Monoclinic NbW2Mo2S10 from first principles

The starting structure is that of WS2 (R3m), with 1/5 of the W replaced by Nb and 2/5 of the W replaced by Mo in one ordered arrangement.

r2SCAN+D3(BJ): meta-GGA DFT (our DFT code), gave the structure
HSE06+D3(BJ): hybrid DFT (our DFT code), at the r2SCAN+D3(BJ) geometry
rVV10: plane-wave DFT (our DFT code), relaxed for itself
HSEsol: hybrid DFT (our DFT code), at the r2SCAN+D3(BJ) geometry

Computing times, on virtual CPUs of a shared AMD EPYC server
Method | k-points | One run
r2SCAN+D3(BJ) (our DFT code) | 10×5×10 | 2.1 min on 4 CPUs
r2SCAN+D3(BJ) (VASP) | 10×5×10 | not given
rVV10 (our DFT code) | 10×5×10 | 85 s on 4 CPUs
r2SCAN (our DFT code) | 10×5×10 | 3.1 min on 2 CPUs
HSE06+D3(BJ) (our DFT code) | 10×5×10 | 4.3 min on 16 CPUs
HSEsol (our DFT code) | 10×5×10 | 2.3 min on 16 CPUs
One run is the wall time to compute the 15-atom cell from scratch, at fixed geometry with those k-points, plus any analysis of its bands, orbitals and charges, which differs between methods.

The formation energy's elemental references include the S8 molecule. HSE06+D3(BJ) tends to make a metal's bands too wide and its moments too large, so a GGA is often nearer to measurement. HSEsol tends to make a metal's bands too wide and its moments too large, so a GGA is often nearer to measurement. HSEsol is HSE06's screened hybrid on PBEsol in place of PBE. The density of states is a broadened average over interpolated bands, and can be 20% or more from the value at the Fermi level itself.

The crystal is monoclinic (Cm). Its primitive cell in extended XYZ format, in Å:
15
Lattice="0 3.2113 0 -1.2544 0 6.2049 13.4876 -1.6057 0.4428" pbc="T T T"
S 9.685 1.606 3.492
S 8.216 1.606 6.201
S 7.278 0 2.184
S 5.804 0 4.9
S 4.854 1.606 0.879
S 3.386 1.606 3.579
S 1.152 0 5.755
S 0.942 0 2.242
S 12.115 0 4.786
S 11.877 0 1.327
Nb 12.209 1.606 6.62
Mo 2.495 1.606 1.344
Mo 9.749 0 5.281
W 7.346 1.606 3.979
W 4.925 0 2.666

Method | Formation energy (eV/atom) | Volume per atom (Å³) | Density of states within 0.4 eV of E_F (states/eV per atom)
r2SCAN+D3(BJ) | −1.083 | 18.04 | 0.23
HSE06+D3(BJ) | n/a | n/a | 0.17
rVV10 | −0.983 | 18.69 | 0.27
HSEsol | n/a | n/a | 0.17

It has no band gap in r2SCAN+D3(BJ), and the states at the Fermi level are mainly Mo d, Nb d and S p. It has none in HSE06+D3(BJ) or HSEsol either.